Relaxed structures: C12H8N2O4

Hydrostatic pressure was applied to C12H8N2O4. The atoms and the lattice relaxed at each pressure.

C12H8N2O4 (P-1), relaxed in HSE06+D3 (VASP):
{"group": "P-1", "cell": {"a": 3.733, "b": 6.356, "c": 10.715, "alpha": 78.98, "beta": 83.45, "gamma": 89.2}, "sites": [["C", "2i", 0.0019, 0.5595, 0.3211], ["C", "2i", 0.0543, 0.4511, 0.4435], ["C", "2i", 0.1013, 0.4609, 0.2185], ["C", "2i", 0.2529, 0.258, 0.241], ["C", "2i", 0.2984, 0.1625, 0.3666], ["C", "2i", 0.3605, 0.1476, 0.1341], ["H", "2i", 0.0629, 0.5385, 0.1218], ["H", "2i", 0.1178, 0.2834, 0.691], ["H", "2i", 0.4024, 0.1027, 0.9121], ["H", "2i", 0.4178, 0.005, 0.3876], ["N", "2i", 0.2018, 0.2563, 0.4652], ["O", "2i", 0.2904, 0.2204, 0.0242], ["O", "2i", 0.4663, 0.0319, 0.8354]]}

C12H8N2O4 (P-1), relaxed in rVV10 (our DFT code):
{"group": "P-1", "cell": {"a": 3.637, "b": 6.386, "c": 10.755, "alpha": 77.29, "beta": 82.28, "gamma": 89.68}, "sites": [["C", "2i", 0.0004, 0.5613, 0.3193], ["C", "2i", 0.0545, 0.4515, 0.4437], ["C", "2i", 0.0997, 0.4633, 0.2168], ["C", "2i", 0.2543, 0.2591, 0.241], ["C", "2i", 0.3022, 0.1616, 0.3684], ["C", "2i", 0.361, 0.1499, 0.1343], ["H", "2i", 0.0596, 0.542, 0.119], ["H", "2i", 0.1211, 0.2809, 0.6943], ["H", "2i", 0.4009, 0.1018, 0.911], ["H", "2i", 0.424, 0.0033, 0.3907], ["N", "2i", 0.2056, 0.2546, 0.4675], ["O", "2i", 0.2884, 0.2242, 0.0232], ["O", "2i", 0.4615, 0.0326, 0.8333]]}

C12H8N2O4 (P-1), relaxed in r2SCAN+D3(BJ) (our DFT code):
{"group": "P-1", "cell": {"a": 3.611, "b": 6.3, "c": 10.713, "alpha": 100.27, "beta": 94.86, "gamma": 90.95}, "sites": [["C", "2i", 0.0028, 0.5599, 0.6788], ["C", "2i", 0.0542, 0.451, 0.5563], ["C", "2i", 0.1008, 0.4605, 0.7811], ["C", "2i", 0.251, 0.2562, 0.7584], ["C", "2i", 0.2968, 0.1604, 0.6327], ["C", "2i", 0.3577, 0.1462, 0.8654], ["H", "2i", 0.0633, 0.5378, 0.8777], ["H", "2i", 0.1153, 0.2824, 0.309], ["H", "2i", 0.4049, 0.1025, 0.0872], ["H", "2i", 0.4158, 0.0024, 0.6116], ["N", "2i", 0.201, 0.2547, 0.5341], ["O", "2i", 0.2868, 0.2198, 0.9753], ["O", "2i", 0.4686, 0.0344, 0.1653]]}

C12H8N2O4 (P-1), at 1 GPa, relaxed in HSE06+D3 (VASP):
{"group": "P-1", "cell": {"a": 3.621, "b": 6.217, "c": 10.64, "alpha": 101.24, "beta": 95.37, "gamma": 90.87}, "sites": [["C", "2i", 0.0039, 0.5638, 0.6801], ["C", "2i", 0.0555, 0.4516, 0.5567], ["C", "2i", 0.1033, 0.4653, 0.7831], ["C", "2i", 0.2548, 0.259, 0.7596], ["C", "2i", 0.3009, 0.1601, 0.633], ["C", "2i", 0.3622, 0.1486, 0.8667], ["H", "2i", 0.0647, 0.5451, 0.8806], ["H", "2i", 0.1164, 0.2768, 0.3075], ["H", "2i", 0.3991, 0.1049, 0.0874], ["H", "2i", 0.4216, 0.0002, 0.6116], ["N", "2i", 0.2039, 0.2537, 0.5341], ["O", "2i", 0.2891, 0.2235, 0.9777], ["O", "2i", 0.4622, 0.033, 0.1646]]}

C12H8N2O4 (P-1), at 1 GPa, relaxed in rVV10 (our DFT code):
{"group": "P-1", "cell": {"a": 3.545, "b": 6.243, "c": 10.684, "alpha": 102.2, "beta": 95.49, "gamma": 91.74}, "sites": [["C", "2i", 0.005, 0.5656, 0.6814], ["C", "2i", 0.0555, 0.452, 0.5565], ["C", "2i", 0.1039, 0.4676, 0.7843], ["C", "2i", 0.2551, 0.2598, 0.7595], ["C", "2i", 0.301, 0.1589, 0.6315], ["C", "2i", 0.3615, 0.1507, 0.8664], ["H", "2i", 0.0659, 0.5485, 0.8827], ["H", "2i", 0.1148, 0.2742, 0.3049], ["H", "2i", 0.4003, 0.104, 0.0887], ["H", "2i", 0.422, 0.9983, 0.609], ["N", "2i", 0.2047, 0.252, 0.5321], ["O", "2i", 0.2881, 0.227, 0.9787], ["O", "2i", 0.4606, 0.0337, 0.1667]]}

C12H8N2O4 (P-1), at 1 GPa, relaxed in r2SCAN+D3(BJ) (our DFT code):
{"group": "P-1", "cell": {"a": 3.517, "b": 6.169, "c": 10.65, "alpha": 100.42, "beta": 93.69, "gamma": 92.43}, "sites": [["C", "2i", 0.0077, 0.5651, 0.6797], ["C", "2i", 0.0556, 0.4516, 0.5565], ["C", "2i", 0.1056, 0.4658, 0.7824], ["C", "2i", 0.2529, 0.2575, 0.7591], ["C", "2i", 0.2973, 0.1576, 0.6326], ["C", "2i", 0.3589, 0.1474, 0.8663], ["H", "2i", 0.0699, 0.546, 0.8798], ["H", "2i", 0.109, 0.2743, 0.308], ["H", "2i", 0.4039, 0.1054, 0.0868], ["H", "2i", 0.4161, 0.9968, 0.6112], ["N", "2i", 0.2012, 0.2517, 0.5337], ["O", "2i", 0.287, 0.2238, 0.9772], ["O", "2i", 0.4673, 0.0361, 0.1651]]}

C12H8N2O4 (P-1), at 2 GPa, relaxed in HSE06+D3 (VASP):
{"group": "P-1", "cell": {"a": 3.527, "b": 6.144, "c": 10.595, "alpha": 101.08, "beta": 94.27, "gamma": 91.9}, "sites": [["C", "2i", 0.006, 0.5664, 0.6804], ["C", "2i", 0.0564, 0.4518, 0.5567], ["C", "2i", 0.1048, 0.4678, 0.7837], ["C", "2i", 0.2551, 0.2592, 0.7599], ["C", "2i", 0.3018, 0.1582, 0.633], ["C", "2i", 0.3617, 0.1487, 0.8671], ["H", "2i", 0.0666, 0.5488, 0.8816], ["H", "2i", 0.1143, 0.2727, 0.3073], ["H", "2i", 0.4002, 0.1078, 0.0871], ["H", "2i", 0.4236, 0.997, 0.6115], ["N", "2i", 0.2051, 0.252, 0.5338], ["O", "2i", 0.289, 0.2258, 0.9788], ["O", "2i", 0.4639, 0.0353, 0.1646]]}

C12H8N2O4 (P-1), at 2 GPa, relaxed in rVV10 (our DFT code):
{"group": "P-1", "cell": {"a": 3.479, "b": 6.152, "c": 10.648, "alpha": 102.07, "beta": 94.51, "gamma": 92.8}, "sites": [["C", "2i", 0.0082, 0.569, 0.6817], ["C", "2i", 0.0566, 0.4524, 0.5565], ["C", "2i", 0.107, 0.471, 0.7848], ["C", "2i", 0.2566, 0.2606, 0.7599], ["C", "2i", 0.3018, 0.157, 0.6316], ["C", "2i", 0.3629, 0.1515, 0.8669], ["H", "2i", 0.0702, 0.5536, 0.8836], ["H", "2i", 0.1109, 0.2689, 0.3048], ["H", "2i", 0.3987, 0.106, 0.0881], ["H", "2i", 0.4231, 0.9946, 0.6091], ["N", "2i", 0.2053, 0.2501, 0.5321], ["O", "2i", 0.2882, 0.2296, 0.9798], ["O", "2i", 0.4584, 0.0346, 0.1663]]}

C12H8N2O4 (P-1), at 2 GPa, relaxed in r2SCAN+D3(BJ) (our DFT code):
{"group": "P-1", "cell": {"a": 3.451, "b": 6.087, "c": 10.609, "alpha": 100.67, "beta": 93.24, "gamma": 93.32}, "sites": [["C", "2i", 0.01, 0.5685, 0.6803], ["C", "2i", 0.0567, 0.452, 0.5566], ["C", "2i", 0.1082, 0.4693, 0.7834], ["C", "2i", 0.255, 0.2586, 0.7596], ["C", "2i", 0.2994, 0.156, 0.6327], ["C", "2i", 0.361, 0.1486, 0.867], ["H", "2i", 0.0729, 0.551, 0.8812], ["H", "2i", 0.107, 0.2692, 0.3074], ["H", "2i", 0.4013, 0.1072, 0.0861], ["H", "2i", 0.4193, 0.9936, 0.611], ["N", "2i", 0.2028, 0.25, 0.5335], ["O", "2i", 0.2873, 0.2267, 0.9786], ["O", "2i", 0.4639, 0.0365, 0.1646]]}

C12H8N2O4 (P-1), at 4 GPa, relaxed in HSE06+D3 (VASP):
{"group": "P-1", "cell": {"a": 3.416, "b": 6.015, "c": 10.521, "alpha": 101.23, "beta": 93.13, "gamma": 93.38}, "sites": [["C", "2i", 0.0074, 0.5707, 0.6813], ["C", "2i", 0.0572, 0.4521, 0.5569], ["C", "2i", 0.1055, 0.4717, 0.7849], ["C", "2i", 0.2556, 0.2595, 0.7604], ["C", "2i", 0.3029, 0.1547, 0.6327], ["C", "2i", 0.3626, 0.1494, 0.8679], ["H", "2i", 0.067, 0.5545, 0.8836], ["H", "2i", 0.1133, 0.2658, 0.3063], ["H", "2i", 0.3977, 0.1113, 0.086], ["H", "2i", 0.4265, 0.9911, 0.6107], ["N", "2i", 0.2062, 0.2489, 0.5333], ["O", "2i", 0.288, 0.2298, 0.9808], ["O", "2i", 0.4612, 0.0372, 0.164]]}

C12H8N2O4 (P-1), at 4 GPa, relaxed in rVV10 (our DFT code):
{"group": "P-1", "cell": {"a": 3.384, "b": 6.018, "c": 10.607, "alpha": 101.92, "beta": 93.34, "gamma": 94.12}, "sites": [["C", "2i", 0.0121, 0.5742, 0.6818], ["C", "2i", 0.0582, 0.4531, 0.5567], ["C", "2i", 0.1104, 0.476, 0.7853], ["C", "2i", 0.2585, 0.2615, 0.7604], ["C", "2i", 0.3034, 0.1538, 0.6321], ["C", "2i", 0.3647, 0.1526, 0.8677], ["H", "2i", 0.0745, 0.5608, 0.8844], ["H", "2i", 0.1069, 0.261, 0.3051], ["H", "2i", 0.3958, 0.1095, 0.0865], ["H", "2i", 0.4261, 0.9888, 0.6097], ["N", "2i", 0.207, 0.2472, 0.5323], ["O", "2i", 0.288, 0.2338, 0.9811], ["O", "2i", 0.4551, 0.0362, 0.1652]]}

C12H8N2O4 (P-1), at 4 GPa, relaxed in r2SCAN+D3(BJ) (our DFT code):
{"group": "P-1", "cell": {"a": 3.353, "b": 5.96, "c": 10.567, "alpha": 100.81, "beta": 92.46, "gamma": 94.41}, "sites": [["C", "2i", 0.0127, 0.5737, 0.6805], ["C", "2i", 0.058, 0.4526, 0.5567], ["C", "2i", 0.1103, 0.4743, 0.784], ["C", "2i", 0.2563, 0.2594, 0.7602], ["C", "2i", 0.3013, 0.1526, 0.6331], ["C", "2i", 0.3622, 0.1496, 0.8678], ["H", "2i", 0.0752, 0.5583, 0.8823], ["H", "2i", 0.1046, 0.2611, 0.3074], ["H", "2i", 0.3988, 0.1111, 0.0846], ["H", "2i", 0.4231, 0.9875, 0.6114], ["N", "2i", 0.2048, 0.2469, 0.5335], ["O", "2i", 0.2865, 0.2313, 0.98], ["O", "2i", 0.4613, 0.0386, 0.1636]]}
